Relaxed structures: GaAl2BN4

In GaAl2BN4, every Ga atom was replaced by Sc, Y or In. Each began in the structure of GaAl2BN4, and the atoms and the lattice relaxed within its symmetry.

GaAl2BN4 (Amm2), unstable to distortion according to a learned potential, relaxed in r2SCAN+D3(BJ) (VASP):
{"group": "Amm2", "cell": {"a": 2.974, "b": 13.806, "c": 10.488}, "sites": [["Al", "2a", 0, 0, 0.395], ["Al", "2b", 0.5, 0, 0.1495], ["Al", "4d", 0, 0.2481, 0.8539], ["B", "4e", 0.5, 0.2499, 0.5967], ["Ga", "2a", 0, 0, 0.9025], ["Ga", "2b", 0.5, 0, 0.6448], ["N", "2a", 0, 0, 0.069], ["N", "2a", 0, 0, 0.5571], ["N", "2b", 0.5, 0, 0.3132], ["N", "2b", 0.5, 0, 0.8127], ["N", "4d", 0, 0.2496, 0.6713], ["N", "4e", 0.5, 0.2489, 0.9563]]}

ScAl2BN4 (Amm2), unstable to distortion according to a learned potential, relaxed in PBE+D3(BJ) (VASP):
{"group": "Amm2", "cell": {"a": 3.026, "b": 12.798, "c": 11.061}, "sites": [["Al", "2a", 0, 0, 0.4016], ["Al", "2b", 0.5, 0, 0.1706], ["Al", "4d", 0, 0.2464, 0.8397], ["B", "4e", 0.5, 0.2498, 0.5807], ["N", "2a", 0, 0, 0.1001], ["N", "2a", 0, 0, 0.5535], ["N", "2b", 0.5, 0, 0.3256], ["N", "2b", 0.5, 0, 0.8263], ["N", "4d", 0, 0.2461, 0.6554], ["N", "4e", 0.5, 0.2436, 0.9448], ["Sc", "2a", 0, 0, 0.9285], ["Sc", "2b", 0.5, 0, 0.6527]]}

YAl2BN4 (Amm2), unstable to distortion according to a learned potential, relaxed in PBE+D3(BJ) (VASP):
{"group": "Amm2", "cell": {"a": 3.058, "b": 12.226, "c": 11.677}, "sites": [["Al", "2a", 0, 0, 0.3954], ["Al", "2b", 0.5, 0, 0.1787], ["Al", "4d", 0, 0.2423, 0.8433], ["B", "4e", 0.5, 0.2495, 0.5778], ["N", "2a", 0, 0, 0.1144], ["N", "2a", 0, 0, 0.5386], ["N", "2b", 0.5, 0, 0.3258], ["N", "2b", 0.5, 0, 0.8249], ["N", "4d", 0, 0.2407, 0.6486], ["N", "4e", 0.5, 0.2363, 0.9476], ["Y", "2a", 0, 0, 0.9394], ["Y", "2b", 0.5, 0, 0.6483]]}

InAl2BN4 (Amm2), unstable to distortion according to a learned potential, relaxed in PBE+D3(BJ) (VASP):
{"group": "Amm2", "cell": {"a": 3.086, "b": 13.336, "c": 11.021}, "sites": [["Al", "2a", 0, 0, 0.383], ["Al", "2b", 0.5, 0, 0.1585], ["Al", "4d", 0, 0.2482, 0.8547], ["B", "4e", 0.5, 0.2492, 0.0935], ["In", "2a", 0, 0, 0.9181], ["In", "2b", 0.5, 0, 0.6384], ["N", "2a", 0, 0, 0.0919], ["N", "2a", 0, 0, 0.5351], ["N", "2b", 0.5, 0, 0.3135], ["N", "2b", 0.5, 0, 0.8122], ["N", "4d", 0, 0.2493, 0.6692], ["N", "4e", 0.5, 0.2462, 0.9573]]}

InAl2BN4 (Amm2), unstable to distortion according to a learned potential, relaxed in r2SCAN+D3(BJ) (VASP):
{"group": "Amm2", "cell": {"a": 3.075, "b": 13.643, "c": 10.959}, "sites": [["Al", "2a", 0, 0, 0.3848], ["Al", "2b", 0.5, 0, 0.1607], ["Al", "4d", 0, 0.2477, 0.8528], ["B", "4e", 0.5, 0.2496, 0.0914], ["In", "2a", 0, 0, 0.9197], ["In", "2b", 0.5, 0, 0.6402], ["N", "2a", 0, 0, 0.094], ["N", "2a", 0, 0, 0.5369], ["N", "2b", 0.5, 0, 0.3155], ["N", "2b", 0.5, 0, 0.8142], ["N", "4d", 0, 0.2489, 0.6683], ["N", "4e", 0.5, 0.2462, 0.9545]]}

ScAl2BN4 (Amm2), held on the lattice of GaAl2BN4, relaxed in PBE+D3(BJ) (VASP):
{"group": "Amm2", "cell": {"a": 2.982, "b": 13.466, "c": 10.548}, "sites": [["Al", "2a", 0, 0, 0.3976], ["Al", "2b", 0.5, 0, 0.1682], ["Al", "4d", 0, 0.2482, 0.8402], ["B", "4e", 0.5, 0.2496, 0.0839], ["N", "2a", 0, 0, 0.1006], ["N", "2a", 0, 0, 0.553], ["N", "2b", 0.5, 0, 0.3258], ["N", "2b", 0.5, 0, 0.826], ["N", "4d", 0, 0.2478, 0.6576], ["N", "4e", 0.5, 0.2447, 0.9442], ["Sc", "2a", 0, 0, 0.926], ["Sc", "2b", 0.5, 0, 0.6509]]}
